Relaxed structures: HfSi

The outermost plane of Hf on both faces of a (100) film of HfSi was replaced by Sc, Ti or Zr. The film has 16 atoms in its cell. They relaxed, at the in-plane lattice that an earlier step gave it.

A (100) film of HfSi, about 14 Å thick, relaxed in PBEsol (VASP):
16
Lattice="3.7594 0 0 0 5.2011 0 0 0 25.6334" pbc="T T F"
Hf 0.94 0.597 6.806
Si 0.94 3.251 7.222
Si 2.82 1.933 7.979
Hf 2.82 4.577 8.895
Hf 0.94 1.955 9.903
Si 0.94 4.491 10.812
Si 2.82 0.734 11.4
Hf 2.82 3.267 12.304
Hf 0.94 0.666 13.329
Si 0.94 3.334 14.233
Si 2.82 1.89 14.821
Hf 2.82 4.556 15.73
Hf 0.94 1.976 16.739
Si 0.94 4.533 17.654
Si 2.82 0.651 18.412
Hf 2.82 3.198 18.827

A (100) film of HfSi, about 14 Å thick, relaxed in optB88-vdW (CP2K):
16
Lattice="3.7594 0 0 0 5.2011 0 0 0 25.6334" pbc="T T F"
Hf 0.94 0.605 6.641
Si 0.94 3.254 7.061
Si 2.82 1.934 7.882
Hf 2.82 4.579 8.809
Hf 0.94 1.956 9.831
Si 0.94 4.472 10.753
Si 2.82 0.742 11.374
Hf 2.82 3.263 12.3
Hf 0.94 0.662 13.333
Si 0.94 3.343 14.259
Si 2.82 1.872 14.88
Hf 2.82 4.557 15.803
Hf 0.94 1.978 16.824
Si 0.94 4.534 17.751
Si 2.82 0.654 18.572
Hf 2.82 3.205 18.993

A (100) film of HfSi, about 14 Å thick, with Sc for the outermost Hf, relaxed in PBEsol (VASP):
16
Lattice="3.7594 0 0 0 5.2011 0 0 0 25.0223" pbc="T T F"
Sc 0.94 0.597 6.349
Si 0.94 3.238 6.927
Si 2.82 1.883 7.643
Hf 2.82 4.558 8.62
Hf 0.94 1.978 9.582
Si 0.94 4.509 10.51
Si 2.82 0.756 11.086
Hf 2.82 3.285 12.002
Hf 0.94 0.685 13.02
Si 0.94 3.357 13.936
Si 2.82 1.909 14.512
Hf 2.82 4.579 15.44
Hf 0.94 1.958 16.402
Si 0.94 4.483 17.379
Si 2.82 0.638 18.095
Sc 2.82 3.197 18.673

A (100) film of HfSi, about 14 Å thick, with Sc for the outermost Hf, relaxed in optB88-vdW (CP2K):
16
Lattice="3.7594 0 0 0 5.2011 0 0 0 25.0223" pbc="T T F"
Sc 0.94 0.608 6.183
Si 0.94 3.248 6.765
Si 2.82 1.885 7.536
Hf 2.82 4.566 8.531
Hf 0.94 1.971 9.498
Si 0.94 4.484 10.452
Si 2.82 0.763 11.058
Hf 2.82 3.279 12.005
Hf 0.94 0.679 13.017
Si 0.94 3.364 13.965
Si 2.82 1.884 14.57
Hf 2.82 4.572 15.524
Hf 0.94 1.965 16.491
Si 0.94 4.485 17.486
Si 2.82 0.647 18.257
Sc 2.82 3.209 18.839

A (100) film of HfSi, about 14 Å thick, with Ti for the outermost Hf, relaxed in PBEsol (VASP):
16
Lattice="3.7594 0 0 0 5.2011 0 0 0 25.0223" pbc="T T F"
Ti 0.94 0.608 6.675
Si 0.94 3.267 6.928
Si 2.82 1.916 7.642
Hf 2.82 4.57 8.596
Hf 0.94 1.952 9.593
Si 0.94 4.492 10.509
Si 2.82 0.735 11.093
Hf 2.82 3.265 12
Hf 0.94 0.665 13.022
Si 0.94 3.335 13.929
Si 2.82 1.891 14.513
Hf 2.82 4.553 15.429
Hf 0.94 1.969 16.426
Si 0.94 4.517 17.381
Si 2.82 0.667 18.095
Ti 2.82 3.208 18.348

A (100) film of HfSi, about 14 Å thick, with Ti for the outermost Hf, relaxed in optB88-vdW (CP2K):
16
Lattice="3.7594 0 0 0 5.2011 0 0 0 25.0223" pbc="T T F"
Ti 0.94 0.61 6.536
Si 0.94 3.272 6.759
Si 2.82 1.922 7.542
Hf 2.82 4.576 8.507
Hf 0.94 1.95 9.517
Si 0.94 4.471 10.453
Si 2.82 0.743 11.065
Hf 2.82 3.26 11.999
Hf 0.94 0.66 13.024
Si 0.94 3.344 13.958
Si 2.82 1.871 14.569
Hf 2.82 4.55 15.505
Hf 0.94 1.975 16.515
Si 0.94 4.523 17.48
Si 2.82 0.671 18.263
Ti 2.82 3.21 18.486

A (100) film of HfSi, about 14 Å thick, with Zr for the outermost Hf, relaxed in PBEsol (VASP):
16
Lattice="3.7594 0 0 0 5.2011 0 0 0 25.0223" pbc="T T F"
Zr 0.94 0.613 6.406
Si 0.94 3.266 6.951
Si 2.82 1.918 7.662
Hf 2.82 4.576 8.594
Hf 0.94 1.95 9.596
Si 0.94 4.485 10.506
Si 2.82 0.732 11.094
Hf 2.82 3.264 12
Hf 0.94 0.664 13.023
Si 0.94 3.333 13.929
Si 2.82 1.885 14.516
Hf 2.82 4.551 15.427
Hf 0.94 1.975 16.429
Si 0.94 4.519 17.36
Si 2.82 0.665 18.072
Zr 2.82 3.214 18.616

A (100) film of HfSi, about 14 Å thick, with Zr for the outermost Hf, relaxed in optB88-vdW (CP2K):
16
Lattice="3.7594 0 0 0 5.2011 0 0 0 25.0223" pbc="T T F"
Zr 0.94 0.624 6.219
Si 0.94 3.275 6.799
Si 2.82 1.916 7.553
Hf 2.82 4.579 8.509
Hf 0.94 1.947 9.512
Si 0.94 4.461 10.448
Si 2.82 0.742 11.065
Hf 2.82 3.26 12.002
Hf 0.94 0.659 13.02
Si 0.94 3.342 13.958
Si 2.82 1.861 14.575
Hf 2.82 4.548 15.511
Hf 0.94 1.978 16.513
Si 0.94 4.517 17.469
Si 2.82 0.675 18.224
Zr 2.82 3.225 18.804
